Zn4SnSe5 (I4/mmm)

This crystal was built from Pb4SnSe5 (I4/mmm; itself made from Pb4SnS5 by substitution) by replacing Pb by Zn.

The geometry is from PBEsol (VASP, 500 eV cutoff) under symmetry constraints. Values from the machine-learned potential PET-OMat-S follow a separate relaxation.

Computing times, on virtual CPUs of a shared server
Method | k-points | One run
PBEsol (VASP) | 9×9×9 | 2.2 min on 4 CPUs
PET-OMat-S | n/a | under 1 s on 1 CPU
One run is the wall time to compute the 10-atom cell from scratch, at fixed geometry with those k-points, plus any analysis of its bands, orbitals and charges, which differs between methods.

A machine-learned potential finds that this structure, once disturbed, distorts and gains at least 161 meV per atom. The density of states is a broadened average over interpolated bands, and can be 20% or more from the value at the Fermi level itself.

The crystal is tetragonal (I4/mmm). Its primitive cell in POSCAR format:
Zn4SnSe5
1.0
0 -3.8485 0
-3.8485 0 0
1.9243 -1.9243 -13.4813
Se Sn Zn
5 1 4
Direct
0.5 0.5 0
0.7015 0.2985 0.597
0.1046 0.8954 0.7908
0.8954 0.1046 0.2092
0.2985 0.7015 0.403
0 0 0
0.3934 0.6066 0.2132
0.7973 0.2027 0.4053
0.2027 0.7973 0.5947
0.6066 0.3934 0.7868

Property | Method and value
Formation energy (eV/atom) | PBEsol gives −0.383, PET-OMat-S gives −0.373
Volume per atom (Å³) | PBEsol gives 19.97, PET-OMat-S gives 21.16
Density of states at E_F (states/eV per atom) | PBEsol gives 0.19

It has no band gap in PBEsol, and the states at the Fermi level are mainly Se p and Zn s.

At 0 K, PET-OMat-S finds it unstable, with imaginary vibration at the zone centre (down to 84i cm⁻¹).